Computed properties of ZrTaAl4 (Imma)

This crystal was built from TiTaAl4 (Imma; itself made from TiAl2 by substitution) by replacing Ti by Zr.

Structure relaxed by PBE in the program Quantum ESPRESSO. Relaxed separately: the machine-learned potential MACE-MPA-0.

Computing times, on virtual CPUs of a shared server
Method | k-points | One run
PBE (Quantum ESPRESSO) | 8×8×8 | 2.3 min on 16 CPUs
MACE-MPA-0 | n/a | under 1 s on 1 CPU
One run is the wall time to compute the 12-atom cell from scratch, at fixed geometry with those k-points, plus any analysis of its bands, orbitals and charges, which differs between methods.

The density of states is a broadened average over interpolated bands, and can be 20% or more from the value at the Fermi level itself.

The crystal is orthorhombic (Imma). Its primitive cell in extended XYZ format, in Å:
12
Lattice="4.0644 0 0 0 4.0439 0 2.0322 -2.022 12.5107" pbc="T T T"
Al 2.032 1.011 0.991
Al 4.064 -1.011 9.277
Al 2.032 1.011 9.258
Al 4.064 1.011 11.519
Al 4.064 1.011 7.182
Al 2.032 3.033 3.233
Al 4.064 1.011 3.253
Al 2.032 1.011 5.328
Zr 4.064 3.033 1.267
Zr 2.032 -1.011 11.244
Ta 2.032 -1.011 7.385
Ta 4.064 3.033 5.126

Formation energy (eV/atom): PBE gives −0.366, MACE-MPA-0 gives −0.369
Volume per atom (Å³): PBE gives 17.14, MACE-MPA-0 gives 17.01
Bulk modulus (GPa): MACE-MPA-0 gives 133
Density of states within 0.4 eV of E_F (states/eV per atom): PBE gives 0.43

It has no band gap in PBE, and the states at the Fermi level are mainly Ta d, Zr d and Al p.

At 0 K, MACE-MPA-0 finds no imaginary vibration in a supercell of 48 atoms.